Relaxed structures: ZrNF

A uniaxial stress strained ZrNF along [001]. Positive strain is tensile. The atoms and the rest of the lattice relaxed, so that the only stress is the imposed one.

ZrNF (F-43m), -1% uniaxial strain along [001], relaxed in PBEsol (VASP):
{"group": "I-4m2", "cell": {"a": 3.651, "c": 5.102}, "sites": [["F", "2d", 0, 0.5, 0.75], ["N", "2c", 0, 0.5, 0.25], ["Zr", "2a", 0, 0, 0]]}

ZrNF (F-43m), -0.5% uniaxial strain along [001], relaxed in PBEsol (VASP):
{"group": "I-4m2", "cell": {"a": 3.647, "c": 5.128}, "sites": [["F", "2d", 0, 0.5, 0.75], ["N", "2c", 0, 0.5, 0.25], ["Zr", "2a", 0, 0, 0]]}

ZrNF (F-43m), +0.5% uniaxial strain along [001], relaxed in PBEsol (VASP):
{"group": "I-4m2", "cell": {"a": 3.641, "c": 5.179}, "sites": [["F", "2d", 0, 0.5, 0.75], ["N", "2c", 0, 0.5, 0.25], ["Zr", "2a", 0, 0, 0]]}

ZrNF (F-43m), +1% uniaxial strain along [001], relaxed in PBEsol (VASP):
{"group": "I-4m2", "cell": {"a": 3.637, "c": 5.205}, "sites": [["F", "2d", 0, 0.5, 0.75], ["N", "2c", 0, 0.5, 0.25], ["Zr", "2a", 0, 0, 0]]}

ZrNF (F-43m), +1% uniaxial strain along [001], other dimensions held, relaxed in PBEsol (VASP):
{"group": "I-4m2", "cell": {"a": 3.644, "c": 5.205}, "sites": [["F", "2d", 0, 0.5, 0.75], ["N", "2c", 0, 0.5, 0.25], ["Zr", "2a", 0, 0, 0]]}
